Trigonal Ba2AuCuAl6 from first principles

This crystal was modelled from Ba2PdCuAl6 (R-3m) by replacing Pd by Au.

Method
Structure relaxed by r2SCAN in our DFT code. Relaxed separately: PBEsol (our DFT code) and the machine-learned potential PET-OMat-S.

Computing times, on virtual CPUs of a shared AMD EPYC server
Method | k-points | One run
r2SCAN (our DFT code) | 6×6×6 | 66 s on 1 CPU
r2SCAN (GPAW) | 6×6×6 | not given
PBEsol (our DFT code) | 6×6×6 | 24 s on 1 CPU
r2SCAN+rVV10+SOC (our DFT code) | 6×6×6 | 50 s on 2 CPUs
OFR2 (VASP) | 6×6×6 | not given
HSE06 (our DFT code) | 6×6×6 | 36 s on 6 CPUs
HISS (our DFT code) | 6×6×6 | 40 s on 6 CPUs
PET-OMat-S | n/a | under 1 s on 1 CPU
One run is the wall time to compute the 10-atom cell from scratch, at fixed geometry with those k-points, plus any analysis of its bands, orbitals and charges, which differs between methods.

The density of states is a broadened average over interpolated bands, and can be 20% or more from the value at the Fermi level itself.

Structure
The crystal is trigonal (R-3m). Its primitive cell in JSON:
{"lattice_angstrom": [[3.3378, 1.9271, 6.0673], [-3.3378, 1.9271, 6.0673], [0.0, -3.8542, 6.0673]], "species": ["Al", "Al", "Al", "Al", "Al", "Al", "Cu", "Au", "Ba", "Ba"], "fractional": [[0.7452, 0.3596, 0.7452], [0.2548, 0.6404, 0.2548], [0.7452, 0.7452, 0.3596], [0.2548, 0.2548, 0.6404], [0.3596, 0.7452, 0.7452], [0.6404, 0.2548, 0.2548], [0.5, 0.5, 0.5], [0.0, 0.0, 0.0], [0.2028, 0.2028, 0.2028], [0.7972, 0.7972, 0.7972]]}

Properties
Property | r2SCAN | PBEsol | PET-OMat-S
Formation energy (eV/atom) | −0.287 | −0.250 | −0.248
Volume per atom (Å³) | 23.42 | 22.90 | 23.72
Bulk modulus (GPa) | n/a | 61 | 55
Density of states at E_F (states/eV per atom) | 0.32 | 0.36 | n/a
Shear modulus (GPa) | n/a | 30 | 20
Debye temperature from elasticity (K) | n/a | 287 | 237

It has no band gap in r2SCAN. It has none in HSE06 or HISS either.

Stability
At 0 K, PBEsol finds it unstable, with imaginary vibration at the zone centre (down to 40i cm⁻¹).